Relaxed structures: MnFePd3Ni3

Biaxial strain was applied to MnFePd3Ni3 in the (001) plane. Positive strain is tensile. Indices refer to the conventional cell of the ordered crystal (Amm2). On the tetragonal axes of the simpler crystal in which Ni and Pd aren't told apart, (001) is of the type {110}. The atoms and the rest of the lattice relaxed, so that the only stress is the imposed one.

MnFePd3Ni3 (Amm2), spin-polarized, relaxed in PBEsol (Quantum ESPRESSO):
{"group": "Amm2", "cell": {"a": 3.682, "b": 7.446, "c": 7.314}, "sites": [["Fe", "2a", 0, 0, 0.5049], ["Mn", "2a", 0, 0, 0.9972], ["Ni", "2b", 0.5, 0, 0.7444], ["Ni", "4e", 0.5, 0.2459, 0.5006], ["Pd", "2b", 0.5, 0, 0.2518], ["Pd", "4d", 0, 0.2411, 0.7503]]}

MnFePd3Ni3 (Amm2), -1.5% biaxial strain in the (001) plane, spin-polarized, relaxed in PBEsol (Quantum ESPRESSO):
{"group": "Amm2", "cell": {"a": 3.626, "b": 7.333, "c": 7.442}, "sites": [["Fe", "2a", 0, 0, 0.5043], ["Mn", "2a", 0, 0, 0.9979], ["Ni", "2b", 0.5, 0, 0.7442], ["Ni", "4e", 0.5, 0.2456, 0.5005], ["Pd", "2b", 0.5, 0, 0.2518], ["Pd", "4d", 0, 0.2399, 0.7504]]}

MnFePd3Ni3 (Amm2), +1.5% biaxial strain in the (001) plane, spin-polarized, relaxed in PBEsol (Quantum ESPRESSO):
{"group": "Amm2", "cell": {"a": 3.737, "b": 7.557, "c": 7.187}, "sites": [["Fe", "2a", 0, 0, 0.5057], ["Mn", "2a", 0, 0, 0.9965], ["Ni", "2b", 0.5, 0, 0.7443], ["Ni", "4e", 0.5, 0.2462, 0.5006], ["Pd", "2b", 0.5, 0, 0.2519], ["Pd", "4d", 0, 0.2423, 0.7502]]}

MnFePd3Ni3 (Amm2), +3% biaxial strain in the (001) plane, spin-polarized, relaxed in PBEsol (Quantum ESPRESSO):
{"group": "Amm2", "cell": {"a": 3.792, "b": 7.668, "c": 7.051}, "sites": [["Fe", "2a", 0, 0, 0.5066], ["Mn", "2a", 0, 0, 0.9956], ["Ni", "2b", 0.5, 0, 0.7441], ["Ni", "4e", 0.5, 0.2466, 0.5006], ["Pd", "2b", 0.5, 0, 0.252], ["Pd", "4d", 0, 0.2436, 0.7502]]}

MnFePd3Ni3 (Amm2), +3% biaxial strain in the (001) plane, other dimensions held, spin-polarized, relaxed in PBEsol (Quantum ESPRESSO):
{"group": "Amm2", "cell": {"a": 3.792, "b": 7.668, "c": 7.314}, "sites": [["Fe", "2a", 0, 0, 0.5059], ["Mn", "2a", 0, 0, 0.9969], ["Ni", "2b", 0.5, 0, 0.743], ["Ni", "4e", 0.5, 0.245, 0.5008], ["Pd", "2b", 0.5, 0, 0.252], ["Pd", "4d", 0, 0.2419, 0.7503]]}
